Computed properties of BiNbO4 (Cmmm)

The starting structure is that of TiO2 (P4_2/mnm), with Ti replaced by equal parts of Bi and Nb in one ordered arrangement.

How was it computed?
PBEsol: plane-wave DFT (VASP), gave the structure
G0W0@PBE: many-body GW (ABINIT), at the PBEsol geometry
SevenNet-0: machine-learned potential, relaxed for itself

Computing times, on virtual CPUs of a shared server
Method | k-points | One run
PBEsol (VASP) | 5×5×7 | not given
r2SCAN (GPAW) | 5×5×7 | 3.6 min on 2 CPUs
HSE06@PBE (GPAW) | 3×3×4 | 1.7 min on 2 CPUs
G0W0@PBE (ABINIT) | 2×2×3 | not given
SevenNet-0 | n/a | under 1 s on 1 CPU
One run is the wall time to compute the 6-atom cell from scratch, at fixed geometry with those k-points, plus any analysis of its bands, orbitals and charges, which differs between methods.

A machine-learned potential finds that this structure, once disturbed, distorts and gains at least 60 meV per atom. The G0W0@PBE gap is rough, as its k-mesh is coarse. Spin-orbit coupling is left out of the properties listed below, though the crystal holds Bi.

Where are the atoms?
The crystal is orthorhombic, Cmmm (No. 65), with a = 7.180 Å, b = 7.270 Å, c = 3.221 Å. Its sites are O 4h (0.270, 0, 1/2), 4i (0, 0.174, 0); Nb 2d (0, 0, 1/2); Bi 2b (0, 1/2, 0).

What does the calculation predict?
Band gap (eV): PBEsol gives 1.35, G0W0@PBE gives 2.09
Formation energy (eV/atom): PBEsol gives −2.073, SevenNet-0 gives −1.976
Volume per atom (Å³): PBEsol gives 14.01, SevenNet-0 gives 14.70
Bulk modulus (GPa): PBEsol gives 164, SevenNet-0 gives 152
Harmonic-mean electron mass (m_e): PBEsol gives 0.524
Harmonic-mean hole mass (m_e): PBEsol gives 0.36

In PBEsol the gap is direct; the valence edge is mainly O p; the conduction edge is mainly Nb d. The hybrid HSE06@PBE in the program GPAW disagrees on the band gap, giving 2.72 eV.

What is known of its stability?
At 0 K, PBEsol finds it unstable, with imaginary vibration at the zone centre (down to 172i cm⁻¹).